Relaxed structures: Bi2Si3O9

In Bi2Si3O9, one Bi atom in 4 was replaced by Ti or Sb. All runs used one cell of 28 atoms, in which the atoms and the lattice relaxed.

Bi2Si3O9 (P63/m), relaxed in HSE06 (VASP):
{"group": "P6_3/m", "cell": {"a": 6.862, "c": 9.616}, "sites": [["Bi", "4f", "1/3", "2/3", 0.0195], ["O", "6h", 0.0554, 0.8109, 0.25], ["O", "12i", 0.0791, 0.6638, 0.6103], ["Si", "6h", 0.064, 0.7858, 0.75]]}

Ti substituting for Bi in Bi2Si3O9 (P63/m), 1 in 4, spin-polarized, relaxed in HSE06 (VASP):
{"group": "P3", "cell": {"a": 6.764, "c": 9.613}, "sites": [["Bi", "1b", "1/3", "2/3", 0.4778], ["Bi", "1c", "2/3", "1/3", 0.5196], ["Bi", "1c", "2/3", "1/3", 0.9858], ["O", "3d", 0.0444, 0.8011, 0.2469], ["O", "3d", 0.0771, 0.6584, 0.6141], ["O", "3d", 0.0886, 0.6713, 0.8958], ["O", "3d", 0.2487, 0.0573, 0.7533], ["O", "3d", 0.4136, 0.0696, 0.3891], ["O", "3d", 0.4165, 0.055, 0.1095], ["Si", "3d", 0.0656, 0.7844, 0.7531], ["Si", "3d", 0.2768, 0.0509, 0.2473], ["Ti", "1b", "1/3", "2/3", 0.9898]]}

Ti substituting for Bi in Bi2Si3O9 (P63/m), 1 in 4, spin-polarized, relaxed in PBEsol (Quantum ESPRESSO):
{"group": "P3", "cell": {"a": 6.685, "c": 9.593}, "sites": [["Bi", "1b", "1/3", "2/3", 0.469], ["Bi", "1c", "2/3", "1/3", 0.5257], ["Bi", "1c", "2/3", "1/3", 0.9807], ["O", "3d", 0.0386, 0.7931, 0.2458], ["O", "3d", 0.0695, 0.6508, 0.6136], ["O", "3d", 0.0863, 0.665, 0.8981], ["O", "3d", 0.2534, 0.0569, 0.7561], ["O", "3d", 0.413, 0.06, 0.3892], ["O", "3d", 0.4139, 0.0407, 0.1064], ["Si", "3d", 0.0651, 0.7806, 0.754], ["Si", "3d", 0.2772, 0.0442, 0.2458], ["Ti", "1b", "1/3", "2/3", 0.9973]]}

Ti substituting for Bi in Bi2Si3O9 (P63/m), 1 in 4, spin-polarized, relaxed in r2SCAN (VASP):
{"group": "P3", "cell": {"a": 6.736, "c": 9.528}, "sites": [["Bi", "1b", "1/3", "2/3", 0.4702], ["Bi", "1c", "2/3", "1/3", 0.5261], ["Bi", "1c", "2/3", "1/3", 0.9803], ["O", "3d", 0.0438, 0.7991, 0.2465], ["O", "3d", 0.0763, 0.6566, 0.6127], ["O", "3d", 0.0882, 0.6704, 0.8978], ["O", "3d", 0.2509, 0.0584, 0.7536], ["O", "3d", 0.4137, 0.068, 0.3905], ["O", "3d", 0.4164, 0.0508, 0.1077], ["Si", "3d", 0.0671, 0.784, 0.7531], ["Si", "3d", 0.2778, 0.0503, 0.2469], ["Ti", "1b", "1/3", "2/3", 0.9966]]}

Sb substituting for Bi in Bi2Si3O9 (P63/m), 1 in 4, relaxed in HSE06 (VASP):
{"group": "P3", "cell": {"a": 6.882, "c": 9.539}, "sites": [["Bi", "1b", "1/3", "2/3", 0.4751], ["Bi", "1c", "2/3", "1/3", 0.5196], ["Bi", "1c", "2/3", "1/3", 0.9832], ["O", "3d", 0.0556, 0.812, 0.2542], ["O", "3d", 0.0847, 0.6718, 0.6085], ["O", "3d", 0.0944, 0.6698, 0.889], ["O", "3d", 0.2454, 0.0611, 0.7539], ["O", "3d", 0.4109, 0.0838, 0.1083], ["O", "3d", 0.4181, 0.079, 0.39], ["Sb", "1b", "1/3", "2/3", 0.008], ["Si", "3d", 0.0706, 0.791, 0.7498], ["Si", "3d", 0.2769, 0.0639, 0.2509]]}

Sb substituting for Bi in Bi2Si3O9 (P63/m), 1 in 4, relaxed in PBEsol (Quantum ESPRESSO):
{"group": "P3", "cell": {"a": 6.802, "c": 9.501}, "sites": [["Bi", "1b", "1/3", "2/3", 0.4679], ["Bi", "1c", "2/3", "1/3", 0.5271], ["Bi", "1c", "2/3", "1/3", 0.9748], ["O", "3d", 0.0534, 0.8057, 0.2533], ["O", "3d", 0.0755, 0.6622, 0.6078], ["O", "3d", 0.0858, 0.6609, 0.8918], ["O", "3d", 0.2497, 0.0592, 0.7549], ["O", "3d", 0.4104, 0.074, 0.1054], ["O", "3d", 0.4184, 0.0708, 0.3906], ["Sb", "1b", "1/3", "2/3", 0.0167], ["Si", "3d", 0.0682, 0.7862, 0.7508], ["Si", "3d", 0.2791, 0.0613, 0.2499]]}

Sb substituting for Bi in Bi2Si3O9 (P63/m), 1 in 4, relaxed in r2SCAN (VASP):
{"group": "P3", "cell": {"a": 6.853, "c": 9.421}, "sites": [["Bi", "1b", "1/3", "2/3", 0.4679], ["Bi", "1c", "2/3", "1/3", 0.5265], ["Bi", "1c", "2/3", "1/3", 0.9752], ["O", "3d", 0.056, 0.8106, 0.254], ["O", "3d", 0.0829, 0.6697, 0.607], ["O", "3d", 0.0934, 0.6674, 0.8918], ["O", "3d", 0.2474, 0.0618, 0.7551], ["O", "3d", 0.4106, 0.0818, 0.1052], ["O", "3d", 0.4192, 0.0775, 0.3912], ["Sb", "1b", "1/3", "2/3", 0.0149], ["Si", "3d", 0.0715, 0.7903, 0.7506], ["Si", "3d", 0.2784, 0.0646, 0.2503]]}
